Crystal record: Li2IrOsO6 (R3)

Li2IrOsO6 was derived from Li2IrReO6 (R3; itself made from LiOsO3 by substitution) by replacing Re by Os.

We optimised the atoms and lattice with plane-wave PBEsol in VASP, keeping the symmetry. For comparison we relaxed it with the machine-learned potential PET-OMat-S.

Computing times, on virtual CPUs of a shared server
Method | k-points | One run
PBEsol (VASP) | 8×8×8 | 2.7 min on 2 CPUs
r2SCAN (VASP) | 8×8×8 | 7.3 min on 2 CPUs
PET-OMat-S | n/a | under 1 s on 1 CPU
One run is the wall time to compute the 10-atom cell from scratch, at fixed geometry with those k-points, plus any analysis of its bands, orbitals and charges, which differs between methods.

The density of states is a broadened average over interpolated bands, and can be 20% or more from the value at the Fermi level itself.

data_Li2IrOsO6
_symmetry_space_group_name_H-M 'R3'
_symmetry_Int_Tables_number 146
_cell_length_a 5.046
_cell_length_b 5.046
_cell_length_c 13.2
_cell_angle_alpha 90
_cell_angle_beta 90
_cell_angle_gamma 120
loop_
_atom_site_label
_atom_site_fract_x
_atom_site_fract_y
_atom_site_fract_z
Li1 0 0 0.7145
Li2 0 0 0.2137
O1 0.2981 0.3234 0.085
O2 0.365 0.0032 0.2534
Os1 0 0 0.0004
Ir1 0 0 0.5005

Property | PBEsol | PET-OMat-S
Formation energy (eV/atom) | −1.338 | n/a
Volume per atom (Å³) | 9.70 | 10.04
Bulk modulus (GPa) | n/a | 155
Density of states at E_F (states/eV per atom) | 0.44 | n/a

It has no band gap in PBEsol, and the states at the Fermi level are mainly Os d and O p.

At 0 K, PET-OMat-S finds no imaginary vibration in a supercell of 80 atoms.